Monoclinic ScNbP2I2 from first principles

This crystal was modelled from InNbP2Br2 (P2/m; itself made from HfSe2 by substitution) by replacing Br by I, then replacing In by Sc.

VASP relaxed the cell in PBE+D3(BJ), with PBE PAW potentials (P, Sc_sv, Nb_sv, I), a 450 eV cutoff, Gaussian smearing of 0.1 eV.

Computing times, on virtual CPUs of a shared server
Method | k-points | One run
PBE+D3(BJ) (VASP) | 6×10×5 | 3.2 min on 1 CPU
One run is the wall time to compute the 6-atom cell from scratch, at fixed geometry with those k-points, plus any analysis of its bands, orbitals and charges, which differs between methods.

A machine-learned potential finds that this structure, once disturbed, distorts and gains at least 10 meV per atom. The density of states is a broadened average over interpolated bands, and can be 20% or more from the value at the Fermi level itself. The formation energy's elemental references include the I2 molecule and orthorhombic P.

data_ScNbP2I2
_symmetry_space_group_name_H-M 'P2/m'
_symmetry_Int_Tables_number 10
_cell_length_a 6.178
_cell_length_b 3.662
_cell_length_c 6.433
_cell_angle_alpha 90
_cell_angle_beta 96.81
_cell_angle_gamma 90
loop_
_atom_site_label
_atom_site_fract_x
_atom_site_fract_y
_atom_site_fract_z
P1 0.2195 0 0.2134
I1 0.6861 0.5 0.2992
Nb1 0 0 0.5
Sc1 0 0.5 0

Formation energy (eV/atom): PBE+D3(BJ) gives −0.583
Volume per atom (Å³): PBE+D3(BJ) gives 24.08
Density of states at E_F (states/eV per atom): PBE+D3(BJ) gives 0.37

It has no band gap in PBE+D3(BJ), and the states at the Fermi level are mainly Nb d and P p.